Relaxed structures: In2Ga2NAs3

The amount of Sn in In2Ga2NAs3 was varied, by putting it in place of one Ga atom (next to 2 N) in cells of 32 and 16 atoms. In each cell the atoms and the lattice relaxed.

Sn substituting for Ga (next to 2 N) in In2Ga2NAs3 (Pm), 12.5% Sn, relaxed in PBEsol:
32
Lattice="0 -6.8032 -6.5887 0 -6.9629 6.4953 -7.8586 -0.0798 6.542" pbc="T T T"
In -1.943 -8.079 -3.705
Ga 0 -4.492 -3.181
As 0 -9.256 -2.477
As -1.963 -5.758 -2.532
Ga -4.146 -8.88 0.111
In -5.907 -5.987 0.066
In -2.086 -6.003 0.078
Ga 0 -2.064 0.096
Sn 0 -8.699 0.182
N -6.016 -8.141 0.641
N -2.481 -8.044 0.696
N -1.843 -1.258 0.688
As 0 -4.53 0.814
As 0 -11.361 0.882
As -3.907 -11.274 0.864
As -3.952 -4.391 0.91
In -5.916 -8.159 2.837
In -2.097 -8.163 2.806
Ga 0 -4.682 3.237
Ga -3.928 -11.484 3.279
Ga -3.931 -4.601 3.326
As -5.886 -12.74 3.957
As -1.973 -5.857 4.004
As -5.896 -5.838 4.01
As 0 -9.163 4.051
As -3.962 -9.262 4.186
As -3.897 -2.379 4.233
In -5.772 -6.083 6.62
In -1.951 -6.067 6.608
Ga -3.713 -8.959 6.653
N -5.378 -8.124 7.238
In -5.762 -8.242 9.348

Sn substituting for Ga (next to 2 N) in In2Ga2NAs3 (Pm), 25% Sn, relaxed in PBEsol:
16
Lattice="3.9982 0.0728 -6.5398 3.9982 -0.0728 6.5398 -3.9982 -6.9035 -0.0544" pbc="T T T"
In 2.063 -1.193 -3.645
Ga 0 -4.49 -3.157
As 1.971 -5.769 -2.54
As 3.998 -2.412 -2.447
In -2.035 -5.994 0.067
In 2.035 -5.994 0.067
Ga 0 -1.995 0.129
Sn 3.998 -1.924 0.175
N 1.747 -1.203 0.721
N 6.249 -1.203 0.721
As 0 -4.497 0.834
As 3.998 -4.493 0.946
In 1.936 -1.266 2.895
Ga 0 -4.741 3.257
As 2.027 -5.842 4
As 3.998 -2.284 4.136
